Crystal record: AuCuMg2Si2 (F222)

AuCuMg2Si2 was built from AuCuZn2Si2 (F222; itself made from Al2Cu by substitution) by replacing Zn by Mg.

We optimised the atoms and lattice with plane-wave PBEsol in Quantum ESPRESSO, keeping the symmetry. For comparison we relaxed it with the machine-learned potential MACE-MPA-0.

Computing times, on virtual CPUs of a shared server
Method | k-points | One run
PBEsol (Quantum ESPRESSO) | 9×9×9 | 1.8 min on 8 CPUs
MACE-MPA-0 | n/a | under 1 s on 1 CPU
One run is the wall time to compute the 6-atom cell from scratch, at fixed geometry with those k-points, plus any analysis of its bands, orbitals and charges, which differs between methods.

A machine-learned potential finds that this structure, once disturbed, distorts and gains at least 110 meV per atom. The density of states is a broadened average over interpolated bands, and can be 20% or more from the value at the Fermi level itself.

The crystal is orthorhombic (F222). Its primitive cell in fractional coordinates:
a, b, c = 6.119, 5.339, 4.777 Å; α, β, γ = 74.2°, 57.1°, 48.69°
Si 0.1142 0.1142 0.3858
Si 0.3858 0.3858 0.1142
Cu 0.5 0.5 0.5
Mg 0.9247 0.5753 0.9247
Mg 0.5753 0.9247 0.5753
Au 0 0 0

Method | Formation energy (eV/atom) | Volume per atom (Å³) | Density of states at E_F (states/eV per atom)
PBEsol | −0.038 | 16.25 | 0.38
MACE-MPA-0 | −0.019 | 16.81 | n/a

It has no band gap in PBEsol. Local-orbital vdW-DF in the program SIESTA disagrees on the volume per atom, giving 18.01 Å³.

At 0 K, MACE-MPA-0 finds it unstable against strain.